Relaxed structures: CoAs

In CoAs, every Co atom was replaced by Ni or Ir. Each began in the structure of CoAs, and the atoms and the lattice relaxed within its symmetry.

CoAs (P63/mmc), unstable to distortion according to a learned potential, relaxed in r2SCAN (VASP):
{"group": "P6_3/mmc", "cell": {"a": 3.527, "c": 4.985}, "sites": [["As", "2c", "1/3", "2/3", 0.25], ["Co", "2a", 0, 0, 0]]}

CoAs (P63/mmc), unstable to distortion according to a learned potential, relaxed in LDA (SIESTA):
{"group": "P6_3/mmc", "cell": {"a": 3.499, "c": 4.933}, "sites": [["As", "2c", "1/3", "2/3", 0.25], ["Co", "2a", 0, 0, 0]]}

NiAs (P63/mmc), relaxed in LDA (SIESTA):
{"group": "P6_3/mmc", "cell": {"a": 3.583, "c": 4.9}, "sites": [["As", "2c", "1/3", "2/3", 0.25], ["Ni", "2a", 0, 0, 0]]}

IrAs (P63/mmc), unstable to distortion according to a learned potential, relaxed in r2SCAN (VASP):
{"group": "P6_3/mmc", "cell": {"a": 3.746, "c": 5.457}, "sites": [["As", "2c", "1/3", "2/3", 0.25], ["Ir", "2a", 0, 0, 0]]}

IrAs (P63/mmc), unstable to distortion according to a learned potential, relaxed in PBEsol (VASP):
{"group": "P6_3/mmc", "cell": {"a": 3.734, "c": 5.428}, "sites": [["As", "2c", "1/3", "2/3", 0.25], ["Ir", "2a", 0, 0, 0]]}

IrAs (P63/mmc), unstable to distortion according to a learned potential, relaxed in LDA (SIESTA):
{"group": "P6_3/mmc", "cell": {"a": 3.705, "c": 5.448}, "sites": [["As", "2c", "1/3", "2/3", 0.25], ["Ir", "2a", 0, 0, 0]]}

IrAs (P63/mmc), held on the lattice of CoAs, relaxed in r2SCAN (VASP):
{"group": "P6_3/mmc", "cell": {"a": 3.527, "c": 4.985}, "sites": [["As", "2c", "1/3", "2/3", 0.25], ["Ir", "2a", 0, 0, 0]]}

IrAs (P63/mmc), held on the lattice of CoAs, relaxed in PBEsol (VASP):
{"group": "P6_3/mmc", "cell": {"a": 3.513, "c": 4.949}, "sites": [["As", "2c", "1/3", "2/3", 0.25], ["Ir", "2a", 0, 0, 0]]}

IrAs (P63/mmc), held on the lattice of CoAs, relaxed in LDA (SIESTA):
{"group": "P6_3/mmc", "cell": {"a": 3.5, "c": 4.932}, "sites": [["As", "2c", "1/3", "2/3", 0.25], ["Ir", "2a", 0, 0, 0]]}
